Relaxed structures: UNi4Sn

In UNi4Sn, one Sn atom in 4 was replaced by Zn, Pb or Bi. All runs used one cell of 24 atoms, in which the atoms and the lattice relaxed.

UNi4Sn (F-43m), spin-polarized, relaxed in PBEsol:
{"group": "F-43m", "cell": {"a": 6.945}, "sites": [["Ni", "16e", 0.1246, 0.1246, 0.3754], ["Sn", "4d", 0.25, 0.25, 0.75], ["U", "4a", 0, 0, 0]]}

Zn substituting for Sn in UNi4Sn (F-43m), 1 in 4, spin-polarized, relaxed in PBEsol:
{"group": "P-43m", "cell": {"a": 6.9}, "sites": [["Ni", "4e", 0.3746, 0.3746, 0.6254], ["Ni", "12i", 0.1245, 0.1245, 0.6281], ["Sn", "3c", 0, 0.5, 0.5], ["U", "4e", 0.2416, 0.2416, 0.2416], ["Zn", "1a", 0, 0, 0]]}

Pb substituting for Sn in UNi4Sn (F-43m), 1 in 4, spin-polarized, relaxed in PBEsol:
{"group": "P-43m", "cell": {"a": 6.962}, "sites": [["Ni", "4e", 0.3749, 0.3749, 0.6251], ["Ni", "12i", 0.1269, 0.1269, 0.6226], ["Pb", "1a", 0, 0, 0], ["Sn", "3c", 0, 0.5, 0.5], ["U", "4e", 0.2513, 0.2513, 0.2513]]}

Bi substituting for Sn in UNi4Sn (F-43m), 1 in 4, spin-polarized, relaxed in PBEsol:
{"group": "P-43m", "cell": {"a": 6.971}, "sites": [["Bi", "1a", 0, 0, 0], ["Ni", "4e", 0.3753, 0.3753, 0.6247], ["Ni", "12i", 0.1278, 0.1278, 0.6206], ["Sn", "3c", 0, 0.5, 0.5], ["U", "4e", 0.2516, 0.2516, 0.2516]]}
